Relaxed structures: CaMgAsO4F

In CaMgAsO4F, one As atom in 4 was replaced by P, Sn or Sb. All runs used one cell of 32 atoms, in which the atoms and the lattice relaxed.

Sn substituting for As in CaMgAsO4F (C2/c), 1 in 4, spin-polarized, relaxed in HSE06:
32
Lattice="-6.8457 0 0.1689 0.4254 -4.5368 6.511 0.4254 4.5368 6.511" pbc="T T T"
Mg -0.071 0.026 0.065
F -0.746 -0.701 1.737
O -3.422 -0.556 2.761
Mg -1.513 -0.036 3.351
O -6.319 0.347 3.97
O -1.111 -1.959 4.121
As -2.248 -2.896 4.947
F -2.248 0.75 4.947
Ca -2.248 3.046 4.947
Ca -5.671 -1.665 5.031
Sn -5.671 1.872 5.031
O -3.385 -1.959 5.772
O -0.176 2.689 5.927
O -1.559 -3.925 6.08
O -5.022 0.347 6.092
Mg -2.984 -0.036 6.542
O -1.074 -0.556 7.132
O -4.541 3.929 7.129
O -2.707 1.94 7.36
O -6.027 -2.575 7.466
Ca -3.661 -2.959 8.24
As -0.288 -1.624 8.167
F -3.751 -0.701 8.156
Ca -0.409 1.578 8.164
As -3.783 2.913 8.237
O -1.364 -2.597 9.044
O -4.889 1.962 9.107
O 0.47 -0.608 9.275
Mg -4.425 0.026 9.828
O -2.512 0.611 10.324
O -3.895 -1.848 10.477
F -5.245 0.629 11.542

Sn substituting for As in CaMgAsO4F (C2/c), 1 in 4, spin-polarized, relaxed in PBEsol:
32
Lattice="-6.8245 0 0.1679 0.424 -4.5304 6.468 0.424 4.5304 6.468" pbc="T T T"
Mg -0.067 0.027 0.061
F -0.737 -0.716 1.726
O -3.426 -0.541 2.774
Mg -1.503 -0.029 3.332
O -6.309 0.341 3.913
O -1.086 -1.954 4.088
As -2.241 -2.896 4.914
F -2.241 0.774 4.914
Ca -2.241 3.046 4.914
Ca -5.653 -1.642 4.998
Sn -5.653 1.861 4.998
O -3.396 -1.954 5.74
O -0.193 2.678 5.905
O -1.57 -3.934 6.073
O -4.998 0.341 6.083
Mg -2.979 -0.029 6.496
O -4.509 3.933 7.043
O -1.056 -0.541 7.054
O -2.673 1.931 7.311
O -5.983 -2.577 7.413
As -0.286 -1.621 8.114
F -3.746 -0.716 8.102
Ca -0.408 1.566 8.123
Ca -3.65 -2.964 8.173
As -3.772 2.909 8.182
O -1.385 -2.6 8.985
O -4.9 1.953 9.051
O 0.451 -0.597 9.253
Mg -4.416 0.027 9.767
O -2.488 0.596 10.223
O -3.866 -1.852 10.391
F -5.229 0.652 11.466

Sn substituting for As in CaMgAsO4F (C2/c), 1 in 4, spin-polarized, relaxed in r2SCAN:
32
Lattice="-6.8231 0 0.1583 0.4331 -4.5317 6.473 0.4331 4.5317 6.473" pbc="T T T"
Mg -0.069 0.026 0.063
F -0.739 -0.704 1.725
O -3.414 -0.559 2.763
Mg -1.501 -0.032 3.33
O -6.297 0.351 3.907
O -1.087 -1.952 4.095
As -2.234 -2.891 4.914
F -2.234 0.758 4.914
Ca -2.234 3.046 4.914
Ca -5.645 -1.652 4.993
Sn -5.645 1.866 4.993
O -3.38 -1.952 5.734
O -0.179 2.684 5.905
O -1.558 -3.919 6.067
O -4.994 0.351 6.08
Mg -2.967 -0.032 6.499
O -1.054 -0.559 7.065
O -4.506 3.926 7.061
O -2.677 1.932 7.31
O -5.98 -2.576 7.409
As -0.274 -1.624 8.117
F -3.728 -0.704 8.103
Ca -0.399 1.567 8.128
Ca -3.636 -2.965 8.173
As -3.76 2.907 8.185
O -1.357 -2.6 8.991
O -4.877 1.955 9.051
O 0.472 -0.606 9.241
Mg -4.398 0.026 9.765
O -2.476 0.613 10.235
O -3.856 -1.848 10.397
F -5.212 0.633 11.466
